Relaxed structures: CoSi2

Films of CoSi2 with (111) faces were cut to different thicknesses. Each has the bulk's composition, and bare surfaces. The in-plane lattice was held at the bulk's, and all atoms relaxed.

The (111) surface of CoSi2 (Fm-3m), 6.2 Å film, relaxed in PBEsol (GPAW):
6
Lattice="3.7664 0 0 -1.8832 3.2618 0 0 0 17.6129" pbc="T T F"
Si 0 0 6.586
Co 0 2.175 7.257
Si 1.883 1.087 8.056
Si 0 2.175 9.557
Co 1.883 1.087 10.356
Si 0 0 11.027

The (111) surface of CoSi2 (Fm-3m), 15.4 Å film, relaxed in PBEsol (GPAW):
15
Lattice="3.7664 0 0 -1.8832 3.2618 0 0 0 26.8387" pbc="T T F"
Si 0 0 6.598
Co 0 2.175 7.261
Si 1.883 1.087 8.049
Si 0 2.175 9.559
Co 1.883 1.087 10.354
Si 0 0 11.108
Si 1.883 1.087 12.661
Co 0 0 13.419
Si 0 2.175 14.178
Si 0 0 15.731
Co 0 2.175 16.485
Si 1.883 1.087 17.28
Si 0 2.175 18.789
Co 1.883 1.087 19.578
Si 0 0 20.24
